Relaxed structures: C6H6N4O2

Biaxial strain was applied to C6H6N4O2 in the (100) plane. Positive strain is tensile. The atoms and the rest of the lattice relaxed, so that the only stress is the imposed one.

C6H6N4O2 (P-1), relaxed in r2SCAN+D3(BJ):
{"group": "P-1", "cell": {"a": 4.994, "b": 7.024, "c": 9.92, "alpha": 71.39, "beta": 80.93, "gamma": 80.48}, "sites": [["C", "2i", 0.1789, 0.6487, 0.557], ["C", "2i", 0.2752, 0.4774, 0.1385], ["C", "2i", 0.3087, 0.7986, 0.5746], ["C", "2i", 0.4176, 0.4095, 0.726], ["C", "2i", 0.4635, 0.438, 0.2509], ["C", "2i", 0.495, 0.1852, 0.7922], ["H", "2i", 0.0328, 0.6838, 0.4799], ["H", "2i", 0.0335, 0.3347, 0.0646], ["H", "2i", 0.0943, 0.1502, 0.8642], ["H", "2i", 0.2203, 0.1767, 0.2014], ["H", "2i", 0.2722, 0.9546, 0.5088], ["H", "2i", 0.3239, 0.9313, 0.9108], ["N", "2i", 0.1629, 0.3193, 0.1386], ["N", "2i", 0.2346, 0.4555, 0.632], ["N", "2i", 0.2902, 0.0833, 0.8668], ["N", "2i", 0.4825, 0.7553, 0.6712], ["O", "2i", 0.2308, 0.6493, 0.0522], ["O", "2i", 0.2681, 0.891, 0.2307]]}

C6H6N4O2 (P-1), -2% biaxial strain in the (100) plane, relaxed in r2SCAN+D3(BJ):
{"group": "P-1", "cell": {"a": 5.073, "b": 6.885, "c": 9.722, "alpha": 71.39, "beta": 81.04, "gamma": 80.79}, "sites": [["C", "2i", 0.1742, 0.6561, 0.5564], ["C", "2i", 0.2774, 0.4758, 0.1382], ["C", "2i", 0.3031, 0.8084, 0.5747], ["C", "2i", 0.4133, 0.4117, 0.7255], ["C", "2i", 0.4673, 0.4339, 0.2509], ["C", "2i", 0.4899, 0.1841, 0.792], ["H", "2i", 0.0283, 0.692, 0.4787], ["H", "2i", 0.0313, 0.3338, 0.065], ["H", "2i", 0.0961, 0.148, 0.8651], ["H", "2i", 0.2211, 0.169, 0.2004], ["H", "2i", 0.2661, 0.9679, 0.5088], ["H", "2i", 0.3202, 0.9244, 0.9139], ["N", "2i", 0.1622, 0.316, 0.1392], ["N", "2i", 0.2305, 0.4587, 0.631], ["N", "2i", 0.2881, 0.079, 0.8667], ["N", "2i", 0.4778, 0.7635, 0.6714], ["O", "2i", 0.2331, 0.6515, 0.0507], ["O", "2i", 0.2761, 0.8912, 0.231]]}

C6H6N4O2 (P-1), -2% biaxial strain in the (100) plane, relaxed in rVV10:
{"group": "P-1", "cell": {"a": 5.094, "b": 6.919, "c": 9.801, "alpha": 70.87, "beta": 81.42, "gamma": 80.68}, "sites": [["C", "2i", 0.1691, 0.6619, 0.5533], ["C", "2i", 0.2788, 0.4748, 0.1391], ["C", "2i", 0.2989, 0.8137, 0.5717], ["C", "2i", 0.4091, 0.4142, 0.7243], ["C", "2i", 0.4708, 0.4317, 0.2518], ["C", "2i", 0.4852, 0.1855, 0.7919], ["H", "2i", 0.0231, 0.6988, 0.4749], ["H", "2i", 0.0296, 0.3335, 0.0663], ["H", "2i", 0.0903, 0.1495, 0.865], ["H", "2i", 0.2232, 0.1656, 0.2017], ["H", "2i", 0.2637, 0.9741, 0.5044], ["H", "2i", 0.3155, 0.9236, 0.9152], ["N", "2i", 0.1621, 0.3148, 0.141], ["N", "2i", 0.2256, 0.4628, 0.6288], ["N", "2i", 0.2833, 0.0795, 0.8664], ["N", "2i", 0.4746, 0.7674, 0.6693], ["O", "2i", 0.2325, 0.6526, 0.0501], ["O", "2i", 0.2793, 0.8908, 0.2308]]}

C6H6N4O2 (P-1), -1% biaxial strain in the (100) plane, relaxed in r2SCAN+D3(BJ):
{"group": "P-1", "cell": {"a": 5.032, "b": 6.955, "c": 9.821, "alpha": 71.39, "beta": 80.96, "gamma": 80.6}, "sites": [["C", "2i", 0.1767, 0.6523, 0.5567], ["C", "2i", 0.2764, 0.4768, 0.1383], ["C", "2i", 0.3061, 0.8032, 0.5746], ["C", "2i", 0.4151, 0.4105, 0.7259], ["C", "2i", 0.4655, 0.4362, 0.2508], ["C", "2i", 0.492, 0.1845, 0.7922], ["H", "2i", 0.0308, 0.6878, 0.4793], ["H", "2i", 0.0322, 0.3346, 0.0648], ["H", "2i", 0.0947, 0.1494, 0.8653], ["H", "2i", 0.2209, 0.1731, 0.2006], ["H", "2i", 0.2696, 0.961, 0.5087], ["H", "2i", 0.3214, 0.928, 0.9128], ["N", "2i", 0.1624, 0.318, 0.1389], ["N", "2i", 0.2324, 0.4571, 0.6316], ["N", "2i", 0.2886, 0.0813, 0.867], ["N", "2i", 0.4801, 0.7591, 0.6714], ["O", "2i", 0.232, 0.6507, 0.0515], ["O", "2i", 0.2725, 0.8914, 0.2308]]}

C6H6N4O2 (P-1), -1% biaxial strain in the (100) plane, relaxed in rVV10:
{"group": "P-1", "cell": {"a": 5.046, "b": 6.989, "c": 9.9, "alpha": 70.87, "beta": 81.3, "gamma": 80.51}, "sites": [["C", "2i", 0.1718, 0.6577, 0.5535], ["C", "2i", 0.2774, 0.476, 0.1394], ["C", "2i", 0.302, 0.8083, 0.5716], ["C", "2i", 0.4117, 0.4127, 0.7245], ["C", "2i", 0.4684, 0.4342, 0.252], ["C", "2i", 0.4882, 0.1855, 0.7919], ["H", "2i", 0.0254, 0.6943, 0.4753], ["H", "2i", 0.03, 0.3345, 0.0662], ["H", "2i", 0.0892, 0.1504, 0.8655], ["H", "2i", 0.2223, 0.1699, 0.2022], ["H", "2i", 0.2667, 0.967, 0.5045], ["H", "2i", 0.3173, 0.9268, 0.9142], ["N", "2i", 0.1618, 0.3169, 0.1408], ["N", "2i", 0.228, 0.4607, 0.6291], ["N", "2i", 0.2845, 0.0814, 0.8669], ["N", "2i", 0.4774, 0.7628, 0.6691], ["O", "2i", 0.2311, 0.6519, 0.0511], ["O", "2i", 0.2747, 0.8916, 0.2309]]}

C6H6N4O2 (P-1), +1% biaxial strain in the (100) plane, relaxed in r2SCAN+D3(BJ):
{"group": "P-1", "cell": {"a": 4.964, "b": 7.096, "c": 10.019, "alpha": 71.39, "beta": 80.99, "gamma": 80.25}, "sites": [["C", "2i", 0.1808, 0.6458, 0.5574], ["C", "2i", 0.274, 0.4784, 0.139], ["C", "2i", 0.3115, 0.794, 0.5744], ["C", "2i", 0.4186, 0.4092, 0.7266], ["C", "2i", 0.4621, 0.4397, 0.251], ["C", "2i", 0.4959, 0.1867, 0.7927], ["H", "2i", 0.0342, 0.336, 0.0648], ["H", "2i", 0.0347, 0.6806, 0.4803], ["H", "2i", 0.0931, 0.1543, 0.8666], ["H", "2i", 0.221, 0.1806, 0.2015], ["H", "2i", 0.2758, 0.9483, 0.5084], ["H", "2i", 0.3239, 0.9364, 0.9109], ["N", "2i", 0.1632, 0.3213, 0.1386], ["N", "2i", 0.2359, 0.4547, 0.6325], ["N", "2i", 0.2901, 0.0871, 0.868], ["N", "2i", 0.4843, 0.7514, 0.6711], ["O", "2i", 0.2282, 0.6487, 0.0538], ["O", "2i", 0.2668, 0.8906, 0.2308]]}

C6H6N4O2 (P-1), +1% biaxial strain in the (100) plane, relaxed in rVV10:
{"group": "P-1", "cell": {"a": 4.972, "b": 7.13, "c": 10.1, "alpha": 70.87, "beta": 81.17, "gamma": 80.2}, "sites": [["C", "2i", 0.1769, 0.6503, 0.5545], ["C", "2i", 0.2754, 0.4776, 0.1395], ["C", "2i", 0.3088, 0.7983, 0.5715], ["C", "2i", 0.4156, 0.4104, 0.7256], ["C", "2i", 0.4647, 0.4384, 0.2518], ["C", "2i", 0.4926, 0.1868, 0.7925], ["H", "2i", 0.0304, 0.686, 0.4768], ["H", "2i", 0.0327, 0.3354, 0.0653], ["H", "2i", 0.0877, 0.1543, 0.8677], ["H", "2i", 0.2224, 0.1773, 0.2021], ["H", "2i", 0.2746, 0.9534, 0.5044], ["H", "2i", 0.32, 0.9343, 0.9128], ["N", "2i", 0.1632, 0.3202, 0.1394], ["N", "2i", 0.2318, 0.4574, 0.6305], ["N", "2i", 0.2863, 0.0863, 0.8686], ["N", "2i", 0.483, 0.7544, 0.6689], ["O", "2i", 0.2281, 0.6501, 0.0531], ["O", "2i", 0.2681, 0.8913, 0.2311]]}

C6H6N4O2 (P-1), +2% biaxial strain in the (100) plane, relaxed in r2SCAN+D3(BJ):
{"group": "P-1", "cell": {"a": 4.932, "b": 7.166, "c": 10.118, "alpha": 71.39, "beta": 81.12, "gamma": 80.17}, "sites": [["C", "2i", 0.1825, 0.6431, 0.5574], ["C", "2i", 0.2737, 0.4782, 0.1392], ["C", "2i", 0.3131, 0.7901, 0.5743], ["C", "2i", 0.4204, 0.409, 0.7265], ["C", "2i", 0.4609, 0.4408, 0.2512], ["C", "2i", 0.4982, 0.1883, 0.7926], ["H", "2i", 0.0354, 0.3358, 0.065], ["H", "2i", 0.0363, 0.6774, 0.4805], ["H", "2i", 0.0932, 0.1568, 0.8664], ["H", "2i", 0.2212, 0.1835, 0.2021], ["H", "2i", 0.2776, 0.9427, 0.5084], ["H", "2i", 0.3262, 0.941, 0.9095], ["N", "2i", 0.1639, 0.322, 0.1386], ["N", "2i", 0.237, 0.454, 0.6327], ["N", "2i", 0.2917, 0.0903, 0.868], ["N", "2i", 0.4862, 0.7483, 0.6707], ["O", "2i", 0.2275, 0.6466, 0.0544], ["O", "2i", 0.2637, 0.8891, 0.231]]}

C6H6N4O2 (P-1), +2% biaxial strain in the (100) plane, relaxed in rVV10:
{"group": "P-1", "cell": {"a": 4.936, "b": 7.201, "c": 10.199, "alpha": 70.87, "beta": 81.24, "gamma": 80.09}, "sites": [["C", "2i", 0.1793, 0.6473, 0.5548], ["C", "2i", 0.2745, 0.4779, 0.1397], ["C", "2i", 0.3116, 0.794, 0.5714], ["C", "2i", 0.4176, 0.4101, 0.7257], ["C", "2i", 0.4628, 0.4398, 0.2519], ["C", "2i", 0.4949, 0.1883, 0.7926], ["H", "2i", 0.0328, 0.6824, 0.4772], ["H", "2i", 0.0337, 0.3356, 0.0653], ["H", "2i", 0.0872, 0.1564, 0.8674], ["H", "2i", 0.2225, 0.1806, 0.2026], ["H", "2i", 0.2777, 0.9474, 0.5044], ["H", "2i", 0.322, 0.9387, 0.9114], ["N", "2i", 0.1638, 0.3212, 0.1392], ["N", "2i", 0.2338, 0.4564, 0.6308], ["N", "2i", 0.2876, 0.0893, 0.8687], ["N", "2i", 0.4852, 0.7509, 0.6688], ["O", "2i", 0.2265, 0.6485, 0.0538], ["O", "2i", 0.2649, 0.8903, 0.2312]]}

C6H6N4O2 (P-1), +2% biaxial strain in the (100) plane, other dimensions held, relaxed in r2SCAN+D3(BJ):
{"group": "P-1", "cell": {"a": 5.0, "b": 7.166, "c": 10.121, "alpha": 71.39, "beta": 80.76, "gamma": 80.28}, "sites": [["C", "2i", 0.1871, 0.6413, 0.5599], ["C", "2i", 0.2735, 0.4795, 0.139], ["C", "2i", 0.316, 0.7885, 0.5768], ["C", "2i", 0.4222, 0.4075, 0.7278], ["C", "2i", 0.4596, 0.4424, 0.25], ["C", "2i", 0.4977, 0.1868, 0.7935], ["H", "2i", 0.0389, 0.3363, 0.0656], ["H", "2i", 0.0425, 0.6758, 0.4836], ["H", "2i", 0.0966, 0.156, 0.8669], ["H", "2i", 0.2233, 0.184, 0.2014], ["H", "2i", 0.2801, 0.9414, 0.5117], ["H", "2i", 0.3244, 0.9397, 0.9102], ["N", "2i", 0.1658, 0.3226, 0.1387], ["N", "2i", 0.2413, 0.4523, 0.6346], ["N", "2i", 0.2921, 0.089, 0.8684], ["N", "2i", 0.4872, 0.7467, 0.6725], ["O", "2i", 0.2264, 0.6476, 0.0545], ["O", "2i", 0.2673, 0.8906, 0.23]]}

C6H6N4O2 (P-1), +2% biaxial strain in the (100) plane, other dimensions held, relaxed in rVV10:
{"group": "P-1", "cell": {"a": 5.012, "b": 7.201, "c": 10.202, "alpha": 70.87, "beta": 81.0, "gamma": 80.3}, "sites": [["C", "2i", 0.1848, 0.6445, 0.557], ["C", "2i", 0.2738, 0.4798, 0.1397], ["C", "2i", 0.315, 0.7914, 0.5737], ["C", "2i", 0.4202, 0.4077, 0.7267], ["C", "2i", 0.4608, 0.4421, 0.2511], ["C", "2i", 0.4947, 0.1861, 0.7935], ["H", "2i", 0.0367, 0.3364, 0.0664], ["H", "2i", 0.0399, 0.6797, 0.48], ["H", "2i", 0.0915, 0.1547, 0.867], ["H", "2i", 0.2237, 0.1817, 0.2025], ["H", "2i", 0.2803, 0.9451, 0.5075], ["H", "2i", 0.3207, 0.9369, 0.9124], ["N", "2i", 0.1644, 0.3224, 0.1401], ["N", "2i", 0.2386, 0.4538, 0.6325], ["N", "2i", 0.2884, 0.0873, 0.8688], ["N", "2i", 0.487, 0.7485, 0.6702], ["O", "2i", 0.2256, 0.6497, 0.0537], ["O", "2i", 0.2684, 0.8923, 0.2294]]}
